Crystal record: Mn2CoPdNi12 (I4/mmm)

Mn2CoPdNi12 was modelled from MnCoNi6 (P4/mmm; itself made from Ni3Fe by substitution) by replacing 50% of the Co by Fe in an ordered pattern, then replacing Fe by Pd.

VASP relaxed the cell in PBEsol, with PBE PAW potentials (Mn_pv, Co, Ni, Pd), a 500 eV cutoff, Gaussian smearing of 0.1 eV. A copy was also relaxed with the machine-learned potential PET-OMat-S.

Computing times, on virtual CPUs of a shared server
Method | k-points | One run
PBEsol (VASP) | 6×6×6 | 3.9 min on 12 CPUs
PET-OMat-S | n/a | under 1 s on 1 CPU
One run is the wall time to compute the 16-atom cell from scratch, at fixed geometry with those k-points, plus any analysis of its bands, orbitals and charges, which differs between methods.

The formation energy's elemental references include antiferromagnetic fcc Mn. The spins were started parallel, and another order may lie lower.

Formation energy (eV/atom): PBEsol gives −0.018, PET-OMat-S gives −0.041
Spin moment per atom (μB): PBEsol gives 0.95
Volume per atom (Å³): PBEsol gives 10.91, PET-OMat-S gives 11.36
Bulk modulus (GPa): PET-OMat-S gives 182

It has no band gap in PBEsol, and the states at the Fermi level are mainly Ni d.

At 0 K, PET-OMat-S finds no imaginary vibration in a supercell of 64 atoms.

The crystal is tetragonal (I4/mmm). Its primitive cell in extended XYZ format, in Å:
16
Lattice="-3.5174 3.5174 0 -3.5174 -3.5174 0 3.5174 0 7.0534" pbc="T T T"
Mn 0 0 0.009
Mn 0 0 7.044
Pd 0 0 3.527
Co -3.517 0 3.527
Ni -1.759 -1.759 0
Ni -1.759 1.759 0
Ni -5.241 0 1.755
Ni -1.794 0 1.755
Ni -3.517 -1.724 1.755
Ni -3.517 1.724 1.755
Ni -1.759 -1.759 3.527
Ni -1.759 1.759 3.527
Ni 1.794 0 5.299
Ni -1.794 0 5.299
Ni 0 1.794 5.299
Ni 0 -1.794 5.299